Relaxed structures: ZnO2

In ZnO2, every O atom was replaced by S or Se. Each began in the structure of ZnO2, and the atoms and the lattice relaxed within its symmetry.

ZnO2 (Pa-3), relaxed in SCAN+rVV10 (VASP):
{"group": "Pa-3", "cell": {"a": 4.857}, "sites": [["O", "8c", 0.0889, 0.5889, 0.9111], ["Zn", "4a", 0, 0, 0]]}

ZnS2 (Pa-3), relaxed in r2SCAN (VASP):
{"group": "Pa-3", "cell": {"a": 5.95}, "sites": [["S", "8c", 0.1002, 0.6002, 0.8998], ["Zn", "4a", 0, 0, 0]]}

ZnS2 (Pa-3), relaxed in PBEsol (VASP):
{"group": "Pa-3", "cell": {"a": 5.892}, "sites": [["S", "8c", 0.1014, 0.6014, 0.8986], ["Zn", "4a", 0, 0, 0]]}

ZnS2 (Pa-3), relaxed in SCAN+rVV10 (VASP):
{"group": "Pa-3", "cell": {"a": 5.916}, "sites": [["S", "8c", 0.1007, 0.6007, 0.8993], ["Zn", "4a", 0, 0, 0]]}

ZnSe2 (Pa-3), relaxed in r2SCAN (VASP):
{"group": "Pa-3", "cell": {"a": 6.308}, "sites": [["Se", "8c", 0.1083, 0.6083, 0.8917], ["Zn", "4a", 0, 0, 0]]}

ZnSe2 (Pa-3), relaxed in SCAN+rVV10 (VASP):
{"group": "Pa-3", "cell": {"a": 6.275}, "sites": [["Se", "8c", 0.1089, 0.6089, 0.8911], ["Zn", "4a", 0, 0, 0]]}
